Crystal record: SrAg2SiTe3Se (P1)

This crystal was built from SrAg2SiS3Se (P1) by replacing S by Te.

Method
r2SCAN: meta-GGA DFT (VASP), gave the structure
HSE06: hybrid DFT (VASP), relaxed for itself
PBEsol: plane-wave DFT (GPAW), relaxed for itself

Computing times, on virtual CPUs of a shared Intel Xeon server
Method | k-points | One run
r2SCAN (VASP) | 5×5×5 | not given
r2SCAN (GPAW) | 5×5×5 | 3.4 min on 8 CPUs
PBEsol (GPAW) | 5×5×5 | 2.7 min on 8 CPUs
TASK (VASP) | 5×5×5 | not given
TPSS (VASP) | 5×5×5 | not given
HSE06 (VASP) | 3×3×3 | not given
HSE12 (VASP) | 3×3×3 | not given
One run is the wall time to compute the 8-atom cell from scratch, at fixed geometry with those k-points, plus any analysis of its bands, orbitals and charges, which differs between methods. Semilocal runs correct the energies, forces and stresses of HSE06 (VASP) and HSE12 (VASP) for a coarse k-mesh, and a single run's time leaves them out.

Spin-orbit coupling is left out of the properties listed below, though the crystal holds Te. The HSE06 k-mesh is coarse, which can put its gap about 0.05 eV off.

Properties
Property | r2SCAN | HSE06 | PBEsol
Band gap (eV) | 0.10 | 0.73 | 0.00
Formation energy (eV/atom) | −0.639 | −0.657 | −0.500
Volume per atom (Å³) | 29.61 | 30.14 | 27.93
Harmonic-mean electron mass (m_e) | n/a | 0.365 | n/a

The r2SCAN gap is so narrow that the bands may be crossed or inverted. Local-orbital PBEsol in the program SIESTA has no result, as its relaxation didn't settle in 14 steps.

Stability
At 0 K, the machine-learned potential MACE-MPA-0+D3(BJ) finds a vibration that is very soft or unstable.

Structure
The crystal is triclinic (P1). Its primitive cell in JSON:
{"lattice_angstrom": [[6.8247, -0.0466, -0.0814], [-2.7424, 6.2168, -0.0813], [-1.5721, -3.4253, 5.6815]], "species": ["Si", "Te", "Te", "Te", "Se", "Sr", "Ag", "Ag"], "fractional": [[0.7184, 0.5209, 0.2079], [0.3468, 0.5062, 0.224], [0.6733, 0.1173, 0.1646], [0.7266, 0.4965, 0.8312], [0.062, 0.8776, 0.5387], [0.1982, 0.4958, 0.6871], [0.029, 0.9908, 0.9783], [0.3624, 0.9911, 0.3555]]}